Relaxed structures: ScInAl2N4

A uniaxial stress strained ScInAl2N4 along [001]. Positive strain is tensile. The atoms and the rest of the lattice relaxed, so that the only stress is the imposed one.

ScInAl2N4 (I-4), -2.4% uniaxial strain along [001], relaxed in PBEsol:
{"group": "I-4", "cell": {"a": 4.729, "c": 8.855}, "sites": [["Al", "2a", 0, 0, 0], ["Al", "2d", 0, 0.5, 0.75], ["In", "2c", 0, 0.5, 0.25], ["N", "8g", 0.2099, 0.7429, 0.8788], ["Sc", "2b", 0, 0, 0.5]]}

ScInAl2N4 (I-4), -1.2% uniaxial strain along [001], relaxed in PBEsol:
{"group": "I-4", "cell": {"a": 4.706, "c": 8.963}, "sites": [["Al", "2a", 0, 0, 0], ["Al", "2d", 0, 0.5, 0.75], ["In", "2c", 0, 0.5, 0.25], ["N", "8g", 0.2098, 0.7427, 0.8786], ["Sc", "2b", 0, 0, 0.5]]}

ScInAl2N4 (I-4), +1.2% uniaxial strain along [001], relaxed in PBEsol:
{"group": "I-4", "cell": {"a": 4.663, "c": 9.181}, "sites": [["Al", "2a", 0, 0, 0], ["Al", "2d", 0, 0.5, 0.75], ["In", "2c", 0, 0.5, 0.25], ["N", "8g", 0.2097, 0.7425, 0.8784], ["Sc", "2b", 0, 0, 0.5]]}

ScInAl2N4 (I-4), +2.4% uniaxial strain along [001], relaxed in PBEsol:
{"group": "I-4", "cell": {"a": 4.642, "c": 9.29}, "sites": [["Al", "2a", 0, 0, 0], ["Al", "2d", 0, 0.5, 0.75], ["In", "2c", 0, 0.5, 0.25], ["N", "8g", 0.2096, 0.7424, 0.8783], ["Sc", "2b", 0, 0, 0.5]]}

ScInAl2N4 (I-4), +2.4% uniaxial strain along [001], other dimensions held, relaxed in PBEsol:
{"group": "I-4", "cell": {"a": 4.684, "c": 9.29}, "sites": [["Al", "2a", 0, 0, 0], ["Al", "2d", 0, 0.5, 0.75], ["In", "2c", 0, 0.5, 0.25], ["N", "8g", 0.2099, 0.7423, 0.8784], ["Sc", "2b", 0, 0, 0.5]]}
